Orthorhombic HfTaSi from first principles

The starting structure is that of Ta2Si (I4/mcm), with half of the Ta replaced by Hf in one ordered arrangement.

Structure relaxed by PBE in the program Quantum ESPRESSO. Relaxed separately: the machine-learned potential SevenNet-l3i5.

Computing times, on virtual CPUs of a shared server
Method | k-points | One run
PBE (Quantum ESPRESSO) | 9×9×9 | 2 min on 8 CPUs
SevenNet-l3i5 | n/a | under 1 s on 1 CPU
One run is the wall time to compute the 6-atom cell from scratch, at fixed geometry with those k-points, plus any analysis of its bands, orbitals and charges, which differs between methods.

The density of states is a broadened average over interpolated bands, and can be 20% or more from the value at the Fermi level itself.

Property | PBE | SevenNet-l3i5
Formation energy (eV/atom) | −0.644 | −0.629
Volume per atom (Å³) | 17.31 | 17.38
Bulk modulus (GPa) | n/a | 180
Density of states at E_F (states/eV per atom) | 0.56 | n/a
Shear modulus (GPa) | n/a | 72
Highest phonon at Γ (cm⁻¹) | n/a | 354

It has no band gap in PBE, and the states at the Fermi level are mainly Ta d and Hf d.

At 0 K, PBE in the program VASP finds no imaginary vibration at the zone centre.

The crystal is orthorhombic (Fmmm). Its primitive cell in POSCAR format:
HfTaSi
1.0
0 4.5629 4.4143
2.5783 0 4.4143
2.5783 4.5629 0
Si Hf Ta
2 2 2
Direct
0.25 0.25 0.25
0.75 0.75 0.75
0.1615 0.1615 0.8385
0.8385 0.8385 0.1615
0.3427 0.6573 0.3427
0.6573 0.3427 0.6573